Relaxed structures: Hf4CN3

One point defect at a time was put into Hf4CN3: C vacancy; N-on-C antisite; Hf vacancy (next to 6 N). The perfect cell has 32 atoms. Its lattice was held, and the atoms relaxed.

A neutral Hf vacancy (next to 6 N) in Hf4CN3 (Pm-3m), 32-atom cell, relaxed in r2SCAN (VASP):
{"group": "Im-3m", "cell": {"a": 9.083}, "sites": [["C", "8c", 0.25, 0.25, 0.25], ["Hf", "6b", 0, 0, 0.5], ["Hf", "24h", 0, 0.2464, 0.2464], ["N", "12d", 0, 0.25, 0.5], ["N", "12e", 0, 0, 0.2601]]}

A neutral Hf vacancy (next to 6 N) in Hf4CN3 (Pm-3m), 32-atom cell, relaxed in PBEsol (VASP):
{"group": "Im-3m", "cell": {"a": 9.038}, "sites": [["C", "8c", 0.25, 0.25, 0.25], ["Hf", "6b", 0, 0, 0.5], ["Hf", "24h", 0, 0.2467, 0.2467], ["N", "12d", 0, 0.25, 0.5], ["N", "12e", 0, 0, 0.2587]]}
